Crystal record: Mn2Co2Nb2O9 (P1)

The starting structure is that of Mn2Zn2Nb2O9 (P3c1), with Mn replaced by Co, and Zn replaced by Mn.

VASP relaxed the atoms and the lattice in PBE+U, with PBE PAW potentials (O, Mn_pv, Co, Nb_pv), a 520 eV cutoff, Gaussian smearing of 0.05 eV, U = 3.9 eV on Mn d, U = 3.32 eV on Co d and 5×5×2 k-points along the computed cell's own vectors. r2SCAN was run once at that geometry, with no U, from the same starting spins. The spins are collinear and spin–orbit coupling is left out, so no moment has an orbital part. An atom's moment is the part within a sphere round it, so the atoms' moments needn't add up to the cell's. In a test, such moments on V to Ni lay typically 0.2 to 0.4 μB from measured ordered moments. In a test, a search of spin orders like the one below ended with antiparallel spins for three in four known antiferromagnets, and with parallel ones for seven in eight ferromagnets.

Computing times, on virtual CPUs of a shared Intel Xeon server
Method | k-points | Work | Runs | Total CPU time
PBE+U (VASP) | 5×5×2 | 1 cell of 30 atoms, relaxed | 14 | 38 h
r2SCAN (VASP) | 5×5×2 | 1 cell of 30 atoms, fixed geometry | 1 | 19 h
A total includes any relaxation, mostly from another method's geometry, and further runs for band edges, spin states, other properties or references, whose cells and meshes can differ.

The relaxed crystal lies within 0.1 Å of the higher symmetry P-3c1. In a test of crystals so near a higher symmetry, about one in twenty had stopped over 1 meV per atom short of its minimum. The PBE+U formation energy is against the pure elements, each relaxed by the same method but with no U on Mn or Co. It includes the fitted corrections of Wang et al. (2021) that the Materials Project uses: −0.687 eV for each O, −1.668 eV for each Mn and −1.638 eV for each Co. In a test on known compounds, such values lay typically 0.05 eV per atom from measured enthalpies, and over 0.18 in one case of ten. It doesn't show whether the crystal is stable against other compounds.

The crystal is triclinic (P1). Its 30-atom cell in extended XYZ format, in Å:
30
Lattice="5.3165 -0.0029 0.0062 -2.6608 4.6124 0.0009 0.0167 0.0124 14.2646" pbc="T T T"
O 1.866 3.054 8.348
O 3.412 3.329 10.739
O 0.91 4.522 5.995
O 0.808 1.562 5.989
O 4.371 1.47 8.349
O 1.921 3.324 3.61
O -0.783 1.569 13.126
O 1.763 0.104 8.352
O 0.961 1.474 1.222
O -1.697 3.141 5.995
O 1.713 3.142 13.121
O 3.569 0.076 1.22
O 1.182 4.615 10.739
O 0.749 1.294 10.735
O -1.172 4.609 3.602
O 3.455 3.046 1.217
O 4.579 1.284 3.608
O -0.896 4.54 13.123
Mn 2.669 1.541 9.967
Mn 0.001 3.074 4.375
Mn 0.01 3.078 11.519
Mn 2.662 1.537 2.839
Co 0.012 3.075 0.213
Co 0.004 3.078 7.384
Co 2.664 1.541 14.142
Co 2.656 1.528 6.993
Nb 2.659 4.611 9.172
Nb 2.656 4.607 2.042
Nb -2.642 4.622 12.307
Nb 2.662 4.612 5.185

Spin moments in μB, in the same order of atoms:
PBE+U: 0.01 0.00 −0.01 −0.01 0.01 0.00 −0.01 0.01 0.01 −0.01 −0.01 0.01 0.00 0.00 0.00 0.01 0.00 −0.01 4.57 −4.57 −4.57 4.57 −2.72 −2.71 2.72 2.72 −0.03 −0.02 0.02 0.02
r2SCAN: 0.01 0.00 −0.01 −0.01 0.01 0.00 −0.02 0.02 0.02 −0.02 −0.02 0.02 0.00 0.00 0.00 0.02 0.00 −0.02 4.45 −4.45 −4.45 4.45 −2.67 −2.67 2.67 2.67 −0.03 −0.03 0.03 0.03

Net spin moment of the 30-atom cell: PBE+U gives 0.00 μB, r2SCAN gives 0.00 μB
Formation energy: PBE+U gives −2.312 eV/atom
Volume: PBE+U gives 11.66 Å³ per atom

In PBE+U the state given has antiparallel spins that cancel, and a gap at the computed k-points. Its spins started with sizes of 5 μB on Mn and 4 μB on Co. The crystal was first relaxed from a start with parallel spins, and two other patterns of signs were then tried at that geometry. The lower lay 1 meV per atom of Co or Mn below the first state, so it was relaxed in its turn and was taken further. The first had parallel spins, with a net moment of 31.96 μB for this cell. So small a difference leaves the true order open. While the symmetry was kept, the lowest of these states had partly filled d levels and no gap. So it was relaxed again with no symmetry, which lets the d orbitals fill otherwise. That lowered it by 108 meV per atom, and gave the structure and values here. The orders weren't compared again. Any distortions of under 0.02 Å were then averaged out. The crystal started in the space group P3c1 and ended in P1. That change may belong to this one state at 0 K, and need not be seen in a sample.